Relaxed structures: Hf2TiVO8

Biaxial strain was applied to Hf2TiVO8 in the (001) plane. Positive strain is tensile. Indices refer to the conventional cell of the ordered crystal (Cm). The atoms and the rest of the lattice relaxed, so that the only stress is the imposed one.

Hf2TiVO8 (Cm), spin-polarized, relaxed in PBEsol (VASP):
{"group": "Cm", "cell": {"a": 12.76, "b": 3.853, "c": 6.666, "beta": 107.0}, "sites": [["Hf", "2a", 0.0983, 0, 0.6954], ["Hf", "2a", 0.3039, 0.5, 0.7042], ["O", "2a", 0.0554, 0, 0.3673], ["O", "2a", 0.1378, 0, 0.0255], ["O", "2a", 0.1429, 0.5, 0.7285], ["O", "2a", 0.2394, 0.5, 0.3489], ["O", "2a", 0.2575, 0, 0.6367], ["O", "2a", 0.3548, 0, 0.2971], ["O", "2a", 0.3722, 0.5, 0.0071], ["O", "2a", 0.4395, 0.5, 0.6206], ["Ti", "2a", 0.398, 0.5, 0.2861], ["V", "2a", 0.2003, 0, 0.2824]]}

Hf2TiVO8 (Cm), +1.2% biaxial strain in the (001) plane, spin-polarized, relaxed in PBEsol (VASP):
{"group": "Cm", "cell": {"a": 12.913, "b": 3.899, "c": 6.627, "beta": 107.19}, "sites": [["Hf", "2a", 0.1981, 0, 0.2993], ["Hf", "2a", 0.4023, 0.5, 0.3063], ["O", "2a", 0.06, 0, 0.3732], ["O", "2a", 0.1315, 0, 0.9929], ["O", "2a", 0.1446, 0.5, 0.7003], ["O", "2a", 0.2434, 0.5, 0.3639], ["O", "2a", 0.2585, 0, 0.6509], ["O", "2a", 0.3585, 0, 0.2782], ["O", "2a", 0.3594, 0.5, 0.9733], ["O", "2a", 0.4466, 0.5, 0.6344], ["Ti", "2a", 0.1014, 0, 0.7121], ["V", "2a", 0.2957, 0.5, 0.7152]]}

Hf2TiVO8 (Cm), +2.4% biaxial strain in the (001) plane, spin-polarized, relaxed in PBEsol (VASP):
{"group": "Cm", "cell": {"a": 13.066, "b": 3.946, "c": 6.592, "beta": 107.4}, "sites": [["Hf", "2a", 0.2002, 0, 0.3021], ["Hf", "2a", 0.4034, 0.5, 0.3078], ["O", "2a", 0.0599, 0, 0.367], ["O", "2a", 0.1351, 0, 0.993], ["O", "2a", 0.1434, 0.5, 0.6982], ["O", "2a", 0.2446, 0.5, 0.3655], ["O", "2a", 0.256, 0, 0.6513], ["O", "2a", 0.3564, 0.5, 0.972], ["O", "2a", 0.3599, 0, 0.2842], ["O", "2a", 0.4496, 0.5, 0.6356], ["Ti", "2a", 0.101, 0, 0.7103], ["V", "2a", 0.2905, 0.5, 0.7132]]}

Hf2TiVO8 (Cm), +3.6% biaxial strain in the (001) plane, spin-polarized, relaxed in PBEsol (VASP):
{"group": "Cm", "cell": {"a": 13.219, "b": 3.992, "c": 6.56, "beta": 107.65}, "sites": [["Hf", "2a", 0.2024, 0, 0.3043], ["Hf", "2a", 0.4047, 0.5, 0.3088], ["O", "2a", 0.06, 0, 0.3612], ["O", "2a", 0.1384, 0, 0.9932], ["O", "2a", 0.1415, 0.5, 0.6967], ["O", "2a", 0.2461, 0.5, 0.3682], ["O", "2a", 0.2534, 0, 0.6519], ["O", "2a", 0.3534, 0.5, 0.9706], ["O", "2a", 0.3611, 0, 0.2891], ["O", "2a", 0.4534, 0.5, 0.6361], ["Ti", "2a", 0.101, 0, 0.7086], ["V", "2a", 0.2846, 0.5, 0.7114]]}

Hf2TiVO8 (Cm), +3.6% biaxial strain in the (001) plane, other dimensions held, spin-polarized, relaxed in PBEsol (VASP):
{"group": "Cm", "cell": {"a": 13.219, "b": 3.992, "c": 6.687, "beta": 107.58}, "sites": [["Hf", "2a", 0.2011, 0, 0.3027], ["Hf", "2a", 0.4047, 0.5, 0.31], ["O", "2a", 0.0598, 0, 0.3605], ["O", "2a", 0.1393, 0, 0.9933], ["O", "2a", 0.142, 0.5, 0.6984], ["O", "2a", 0.2457, 0.5, 0.3685], ["O", "2a", 0.2529, 0, 0.6488], ["O", "2a", 0.3516, 0.5, 0.9699], ["O", "2a", 0.3608, 0, 0.289], ["O", "2a", 0.4542, 0.5, 0.6323], ["Ti", "2a", 0.1024, 0, 0.7126], ["V", "2a", 0.2855, 0.5, 0.7141]]}
